Relaxed structures: La2Co4Sb3As

In La2Co4Sb3As, every Sb atom was replaced by P, Ge or Bi. Each began in the structure of La2Co4Sb3As, and the atoms and the lattice relaxed within its symmetry.

La2Co4AsP3 (Amm2), spin-polarized, relaxed in PBEsol (doubtful: two programs disagree under PBEsol):
{"group": "Amm2", "cell": {"a": 5.349, "b": 5.351, "c": 11.003}, "sites": [["As", "2b", 0.5, 0, 0.1373], ["Co", "8f", 0.246, 0.2466, 0.7532], ["La", "2a", 0, 0, 0.9974], ["La", "2b", 0.5, 0, 0.4975], ["P", "2a", 0, 0, 0.354], ["P", "2a", 0, 0, 0.6483], ["P", "2b", 0.5, 0, 0.8525]]}

La2Co4Ge3As (Amm2), spin-polarized, relaxed in PBEsol:
{"group": "Amm2", "cell": {"a": 5.738, "b": 5.754, "c": 10.054}, "sites": [["As", "2b", 0.5, 0, 0.1349], ["Co", "8f", 0.2513, 0.2452, 0.2497], ["Ge", "2a", 0, 0, 0.3667], ["Ge", "2a", 0, 0, 0.6392], ["Ge", "2b", 0.5, 0, 0.8592], ["La", "2a", 0, 0, 0.9989], ["La", "2b", 0.5, 0, 0.5023]]}

La2Co4Ge3As (Amm2), spin-polarized, relaxed in HSE06 (doubtful):
{"group": "Amm2", "cell": {"a": 6.036, "b": 6.051, "c": 9.998}, "sites": [["As", "2b", 0.5, 0, 0.8674], ["Co", "8f", 0.2498, 0.2483, 0.7497], ["Ge", "2a", 0, 0, 0.3679], ["Ge", "2a", 0, 0, 0.6285], ["Ge", "2b", 0.5, 0, 0.1346], ["La", "2a", 0, 0, 0.0027], ["La", "2b", 0.5, 0, 0.5001]]}

La2Co4Bi3As (Amm2), spin-polarized, unstable to distortion according to a learned potential, relaxed in PBEsol:
{"group": "Amm2", "cell": {"a": 6.073, "b": 6.281, "c": 10.675}, "sites": [["As", "2b", 0.5, 0, 0.8788], ["Bi", "2a", 0, 0, 0.3321], ["Bi", "2a", 0, 0, 0.6271], ["Bi", "2b", 0.5, 0, 0.1482], ["Co", "8f", 0.2771, 0.2092, 0.7611], ["La", "2a", 0, 0, 0.9781], ["La", "2b", 0.5, 0, 0.4913]]}

La2Co4Ge3As (Amm2), held on the lattice of La2Co4Sb3As, spin-polarized, relaxed in r2SCAN:
{"group": "Amm2", "cell": {"a": 6.1, "b": 6.093, "c": 10.58}, "sites": [["As", "2b", 0.5, 0, 0.8512], ["Co", "8f", 0.2512, 0.2466, 0.7502], ["Ge", "2a", 0, 0, 0.3479], ["Ge", "2a", 0, 0, 0.6469], ["Ge", "2b", 0.5, 0, 0.1537], ["La", "2a", 0, 0, 0.0026], ["La", "2b", 0.5, 0, 0.497]]}

La2Co4Ge3As (Amm2), held on the lattice of La2Co4Sb3As, spin-polarized, relaxed in PBEsol:
{"group": "Amm2", "cell": {"a": 5.998, "b": 5.997, "c": 10.546}, "sites": [["As", "2b", 0.5, 0, 0.8553], ["Co", "8f", 0.2518, 0.2451, 0.7504], ["Ge", "2a", 0, 0, 0.3516], ["Ge", "2a", 0, 0, 0.6426], ["Ge", "2b", 0.5, 0, 0.1505], ["La", "2a", 0, 0, 0.0003], ["La", "2b", 0.5, 0, 0.4981]]}

La2Co4Ge3As (Amm2), held on the lattice of La2Co4Sb3As, spin-polarized, relaxed in HSE06 (doubtful):
{"group": "Amm2", "cell": {"a": 6.073, "b": 6.132, "c": 11.508}, "sites": [["As", "2b", 0.5, 0, 0.1077], ["Co", "8f", 0.2518, 0.2456, 0.2516], ["Ge", "2a", 0, 0, 0.3755], ["Ge", "2a", 0, 0, 0.6297], ["Ge", "2b", 0.5, 0, 0.8637], ["La", "2a", 0, 0, 0.0246], ["La", "2b", 0.5, 0, 0.4924]]}
